Relaxed structures: MgTiB4

Films of MgTiB4 with (11-20) faces were cut to different thicknesses. Each has the bulk's composition, and bare surfaces. The in-plane lattice was held at the bulk's, and all atoms relaxed.

The (11-20) surface of MgTiB4 (P6/mmm), 4.5 Å film, relaxed in LDA (VASP):
18
Lattice="6.6966 0 0 0 5.2139 0 0 0 16.0094" pbc="T T F"
Mg 3.348 2.607 6.309
Ti 0 2.607 6.544
B 1.579 0.81 6.587
B 5.118 0.81 6.587
B 1.579 4.404 6.587
B 5.118 4.404 6.587
Ti 0 0 8.005
Mg 3.348 0 8.005
B 1.521 1.74 8.005
B 5.176 1.74 8.005
B 1.521 3.474 8.005
B 5.176 3.474 8.005
B 1.579 0.81 9.423
B 5.118 0.81 9.423
B 1.579 4.404 9.423
B 5.118 4.404 9.423
Ti 0 2.607 9.465
Mg 3.348 2.607 9.701

The (11-20) surface of MgTiB4 (P6/mmm), 6.0 Å film, relaxed in LDA (VASP):
24
Lattice="6.6966 0 0 0 5.2139 0 0 0 17.5141" pbc="T T F"
Mg 3.348 2.607 6.328
Ti 0 2.607 6.459
B 1.554 0.799 6.588
B 5.143 0.799 6.588
B 1.554 4.415 6.588
B 5.143 4.415 6.588
Mg 3.348 0 7.965
B 1.556 1.743 7.978
B 5.14 1.743 7.978
B 1.556 3.471 7.978
B 5.14 3.471 7.978
Ti 0 0 8.065
Ti 0 2.607 9.449
B 1.556 0.864 9.536
B 5.14 0.864 9.536
Mg 3.348 2.607 9.549
B 1.556 4.35 9.536
B 5.14 4.35 9.536
B 1.554 1.808 10.926
B 5.143 1.808 10.926
B 1.554 3.406 10.926
B 5.143 3.406 10.926
Ti 0 0 11.055
Mg 3.348 0 11.186

The (11-20) surface of MgTiB4 (P6/mmm), 7.5 Å film, relaxed in LDA (VASP):
30
Lattice="6.6966 0 0 0 5.2139 0 0 0 19.0188" pbc="T T F"
Mg 3.348 2.607 6.303
Ti 0 2.607 6.541
B 1.577 0.794 6.59
B 5.12 0.794 6.59
B 1.577 4.42 6.59
B 5.12 4.42 6.59
Ti 0 0 8.021
Mg 3.348 0 7.964
B 1.558 1.743 7.994
B 5.139 1.743 7.994
B 1.558 3.471 7.994
B 5.139 3.471 7.994
B 1.57 0.865 9.509
B 5.127 0.865 9.509
Ti 0 2.607 9.509
Mg 3.348 2.607 9.509
B 1.57 4.349 9.509
B 5.127 4.349 9.509
Ti 0 0 10.998
B 1.558 1.743 11.025
B 5.139 1.743 11.025
B 1.558 3.471 11.025
B 5.139 3.471 11.025
Mg 3.348 0 11.055
B 1.577 0.794 12.429
B 5.12 0.794 12.429
B 1.577 4.42 12.429
B 5.12 4.42 12.429
Ti 0 2.607 12.478
Mg 3.348 2.607 12.716

The (11-20) surface of MgTiB4 (P6/mmm), 9.0 Å film, relaxed in LDA (VASP):
36
Lattice="6.6966 0 0 0 5.2139 0 0 0 20.5234" pbc="T T F"
Mg 3.348 2.607 6.295
Ti 0 2.607 6.518
B 1.572 0.793 6.587
B 5.125 0.793 6.587
B 1.572 4.42 6.587
B 5.125 4.42 6.587
Mg 3.348 0 7.946
B 1.554 1.742 7.988
B 5.142 1.742 7.988
B 1.554 3.472 7.988
B 5.142 3.472 7.988
Ti 0 0 8.052
B 1.569 0.866 9.518
B 5.128 0.866 9.518
Ti 0 2.607 9.471
Mg 3.348 2.607 9.5
B 1.569 4.348 9.518
B 5.128 4.348 9.518
Mg 3.348 0 11.023
B 1.569 1.741 11.006
B 5.128 1.741 11.006
B 1.569 3.473 11.006
B 5.128 3.473 11.006
Ti 0 0 11.053
B 1.554 0.865 12.535
B 5.142 0.865 12.535
Ti 0 2.607 12.471
B 1.554 4.349 12.535
B 5.142 4.349 12.535
Mg 3.348 2.607 12.578
B 1.572 1.813 13.936
B 5.125 1.813 13.936
B 1.572 3.4 13.936
B 5.125 3.4 13.936
Ti 0 0 14.005
Mg 3.348 0 14.228
